Relaxed structures: Na2Au

In Na2Au, every Au atom was replaced by Zn, Ga or Hg. Each began in the structure of Na2Au, and the atoms and the lattice relaxed within its symmetry.

Na2Ga (I4/mcm), relaxed in PBE:
{"group": "I4/mcm", "cell": {"a": 7.903, "c": 5.348}, "sites": [["Ga", "4a", 0, 0, 0.25], ["Na", "8h", 0.164, 0.336, 0]]}

Na2Hg (I4/mcm), relaxed in PBE:
{"group": "I4/mcm", "cell": {"a": 7.575, "c": 6.387}, "sites": [["Hg", "4a", 0, 0, 0.25], ["Na", "8h", 0.1685, 0.3315, 0.5]]}

Na2Ga (I4/mcm), held on the lattice of Na2Au, relaxed in PBE:
{"group": "I4/mcm", "cell": {"a": 7.376, "c": 5.684}, "sites": [["Ga", "4a", 0, 0, 0.25], ["Na", "8h", 0.1648, 0.3352, 0]]}
